Relaxed structures: Pd5Ge

Films of Pd5Ge with (110) faces were cut to different thicknesses. Each has the bulk's composition, and bare surfaces. The in-plane lattice was held at the bulk's, and all atoms relaxed.

The (110) surface of Pd5Ge (C2/m), 4.4 Å film, relaxed in r2SCAN:
12
Lattice="8.4767 -0.0238 0 -0.3741 4.7344 0 0 0 15.7468" pbc="T T F"
Pd 8.37 1.061 6.59
Pd 5.599 1.606 6.607
Ge 6.452 3.94 6.72
Pd 3.958 3.867 6.757
Pd 2.733 1.372 6.865
Pd 1.087 3.572 7.127
Pd 7.372 2.668 8.62
Pd 6.101 0.134 8.882
Ge 2.008 2.301 9.027
Pd 4.501 2.374 8.99
Pd 2.86 4.635 9.14
Pd 0.463 0.446 9.156

The (110) surface of Pd5Ge (C2/m), 4.4 Å film, relaxed in PBEsol:
12
Lattice="8.3942 0 0 -0.3573 4.6929 0 0 0 15.7468" pbc="T T F"
Pd -0.084 1.143 6.6
Pd 5.558 1.609 6.635
Ge 6.486 3.91 6.722
Pd 3.95 3.856 6.767
Pd 2.715 1.395 6.874
Pd 1.078 3.591 7.084
Pd 7.317 2.62 8.663
Pd 6.037 0.123 8.872
Ge 1.908 2.301 9.025
Pd 4.444 2.355 8.979
Pd 0.441 0.375 9.147
Pd 2.836 4.602 9.111

The (110) surface of Pd5Ge (C2/m), 8.9 Å film, relaxed in r2SCAN:
24
Lattice="8.4767 -0.0238 0 -0.3741 4.7344 0 0 0 20.1874" pbc="T T F"
Pd 5.607 1.584 6.544
Pd -0.075 1.034 6.625
Pd 3.948 3.856 6.743
Ge 6.454 3.924 6.677
Pd 2.721 1.354 6.867
Pd 1.08 3.544 7.16
Pd 7.292 2.593 8.569
Pd 6.022 0.094 8.857
Pd 4.437 2.313 8.947
Ge 1.946 2.211 9.065
Pd 2.774 4.607 9.156
Pd 0.349 0.324 9.292
Pd 0.364 2.736 10.896
Pd 6.041 3.164 11.031
Ge 7.244 0.825 11.122
Pd 4.753 0.723 11.24
Pd 3.168 2.943 11.33
Pd 1.898 0.444 11.618
Pd 7.736 4.226 13.027
Pd 6.469 1.683 13.32
Pd 4.867 3.915 13.444
Ge 2.362 3.847 13.51
Pd 3.583 1.452 13.643
Pd 0.788 2.026 13.563

The (110) surface of Pd5Ge (C2/m), 8.9 Å film, relaxed in PBEsol:
24
Lattice="8.3942 0 0 -0.3573 4.6929 0 0 0 20.1874" pbc="T T F"
Pd -0.035 1.113 6.638
Pd 5.582 1.599 6.593
Ge 6.492 3.919 6.695
Pd 3.951 3.857 6.774
Pd 2.726 1.387 6.881
Pd 1.088 3.578 7.137
Pd 7.243 2.58 8.618
Pd 5.977 0.105 8.874
Pd 4.412 2.313 8.96
Ge 1.905 2.229 9.059
Pd 2.773 4.59 9.147
Pd 0.357 0.311 9.271
Pd 0.358 2.725 10.917
Pd 5.978 3.139 11.04
Ge 7.204 0.807 11.129
Pd 4.696 0.723 11.227
Pd 3.132 2.931 11.313
Pd 1.865 0.456 11.569
Pd 7.663 4.151 13.051
Pd 6.383 1.649 13.307
Pd 4.801 3.872 13.413
Pd 0.75 1.923 13.549
Ge 2.259 3.81 13.492
Pd 3.527 1.437 13.594

The (110) surface of Pd5Ge (C2/m), 13.3 Å film, relaxed in r2SCAN:
36
Lattice="8.4767 -0.0238 0 -0.3741 4.7344 0 0 0 24.628" pbc="T T F"
Pd 5.593 1.572 6.534
Pd 8.39 0.994 6.612
Pd 3.931 3.845 6.734
Ge 6.436 3.911 6.662
Pd 2.703 1.343 6.846
Pd 1.065 3.532 7.132
Pd 7.286 2.582 8.557
Pd 6.003 0.084 8.844
Pd 4.412 2.302 8.939
Ge 1.924 2.2 9.045
Pd 2.75 4.593 9.14
Pd 0.34 0.303 9.279
Pd 0.357 2.693 10.915
Pd 6.026 3.13 11
Ge 7.227 0.787 11.085
Pd 4.716 0.693 11.224
Pd 3.137 2.923 11.32
Pd 1.861 0.418 11.63
Pd 7.685 4.148 12.998
Pd 6.409 1.643 13.308
Pd 4.83 3.873 13.404
Ge 2.319 3.779 13.543
Pd 3.521 1.436 13.628
Pd 0.713 1.898 13.713
Pd 0.73 4.287 15.349
Pd 6.422 4.708 15.488
Ge 7.622 2.367 15.583
Pd 5.135 2.265 15.689
Pd 3.543 4.482 15.784
Pd 2.261 1.985 16.071
Pd 0.004 1.059 17.496
Pd 6.844 3.223 17.782
Pd 5.616 0.722 17.894
Ge 3.11 0.656 17.966
Pd 1.156 3.573 18.016
Pd 3.954 2.995 18.094

The (110) surface of Pd5Ge (C2/m), 13.3 Å film, relaxed in PBEsol:
36
Lattice="8.3942 0 0 -0.3573 4.6929 0 0 0 24.628" pbc="T T F"
Pd -0.038 1.1 6.644
Pd 5.575 1.592 6.594
Ge 6.48 3.911 6.694
Pd 3.941 3.85 6.777
Pd 2.72 1.382 6.875
Pd 1.084 3.569 7.127
Pd 7.246 2.573 8.619
Pd 5.967 0.101 8.873
Pd 4.399 2.308 8.964
Ge 1.894 2.223 9.053
Pd 2.759 4.584 9.148
Pd 0.358 0.296 9.277
Pd 0.364 2.695 10.943
Pd 5.976 3.119 11.024
Ge 7.192 0.793 11.101
Pd 4.674 0.702 11.229
Pd 3.121 2.919 11.316
Pd 1.843 0.441 11.605
Pd 7.623 4.113 13.023
Pd 6.346 1.635 13.312
Pd 4.792 3.852 13.399
Ge 2.275 3.761 13.527
Pd 3.49 1.435 13.604
Pd 0.708 1.859 13.685
Pd 0.714 4.258 15.351
Pd 6.35 4.663 15.48
Ge 7.572 2.331 15.575
Pd 5.067 2.246 15.664
Pd 3.499 4.453 15.755
Pd 2.22 1.981 16.009
Pd -0.012 0.985 17.501
Pd 6.747 3.172 17.753
Ge 2.986 0.643 17.934
Pd 5.526 0.704 17.851
Pd 3.891 2.962 18.034
Pd 1.11 3.454 17.984
